Relaxed structures: HoSb

Films of HoSb with (110) faces were cut to different thicknesses. Each has the bulk's composition, and bare surfaces. The in-plane lattice was held at the bulk's, and all atoms relaxed.

HoSb (Fm-3m), spin-polarized, relaxed in PBEsol (VASP):
{"group": "Fm-3m", "cell": {"a": 6.127}, "sites": [["Ho", "4a", 0, 0, 0], ["Sb", "4b", 0, 0, 0.5]]}

The (110) surface of HoSb (Fm-3m), 4.3 Å film, spin-polarized, relaxed in PBEsol (VASP):
4
Lattice="4.3327 0 0 0 6.1273 0 0 0 15.1666" pbc="T T F"
Sb 2.166 0 6.22
Ho 2.166 3.064 6.847
Ho 0 0 8.32
Sb 0 3.064 8.947
